Relaxed structures: Fe3CoNi2

Films of Fe3CoNi2 with (010) faces were cut to different thicknesses. Each has the bulk's composition, and bare surfaces. Indices refer to the conventional cell of the ordered crystal (C2/m). On the tetragonal axes of the simpler crystal in which Co and Ni aren't told apart, (010) is of the type {110}. The in-plane lattice was held at the bulk's, and all atoms relaxed.

The (010) surface of Fe3CoNi2 (C2/m), 3.6 Å film, spin-polarized, relaxed in PBE (VASP):
12
Lattice="5.0039 0.0023 0 -2.2592 7.5072 0 0 0 14.8056" pbc="T T F"
Fe 0 0 6.528
Fe 2.544 2.534 6.515
Fe 0.2 4.976 6.515
Co 2.502 0.001 6.585
Ni 0.062 2.474 6.557
Ni 2.683 5.036 6.557
Ni 3.812 1.282 8.249
Co 1.372 3.755 8.22
Ni -1.068 6.227 8.249
Fe 1.33 1.222 8.291
Fe -1.13 3.754 8.278
Fe 1.415 6.287 8.291

The (010) surface of Fe3CoNi2 (C2/m), 5.4 Å film, spin-polarized, relaxed in PBE (VASP):
18
Lattice="5.0039 0.0023 0 -2.2592 7.5072 0 0 0 16.6113" pbc="T T F"
Fe 0 0 6.508
Co 2.502 0.001 6.547
Fe 2.292 2.48 6.482
Ni -0.184 2.562 6.512
Ni 2.929 4.948 6.512
Fe 0.453 5.03 6.482
Fe 1.106 1.259 8.306
Ni 3.625 1.268 8.306
Fe -1.13 3.754 8.306
Co 1.372 3.755 8.306
Ni -0.88 6.242 8.306
Fe 1.639 6.251 8.306
Fe 0 0 10.103
Co 2.502 0.001 10.064
Fe 2.292 2.48 10.13
Ni -0.184 2.562 10.1
Ni 2.929 4.948 10.1
Fe 0.453 5.03 10.13

The (010) surface of Fe3CoNi2 (C2/m), 7.2 Å film, spin-polarized, relaxed in PBE (VASP):
24
Lattice="5.0039 0.0023 0 -2.2592 7.5072 0 0 0 18.4169" pbc="T T F"
Fe 0 0 6.497
Ni -0.053 2.515 6.543
Fe 2.431 2.525 6.517
Fe 0.313 4.985 6.517
Ni 2.798 4.994 6.543
Co 2.502 0.001 6.569
Fe 1.264 1.269 8.288
Ni 3.778 1.254 8.297
Fe -1.13 3.754 8.336
Co 1.372 3.755 8.314
Fe 1.481 6.24 8.288
Ni -1.034 6.255 8.297
Fe 0 0 10.081
Co 2.502 0.001 10.103
Ni 0.096 2.502 10.12
Fe 2.61 2.487 10.129
Fe 0.134 5.023 10.129
Ni 2.649 5.008 10.12
Co 1.372 3.755 11.848
Fe 1.443 1.231 11.9
Ni 3.927 1.24 11.874
Fe -1.13 3.754 11.92
Ni -1.182 6.269 11.874
Fe 1.302 6.279 11.9
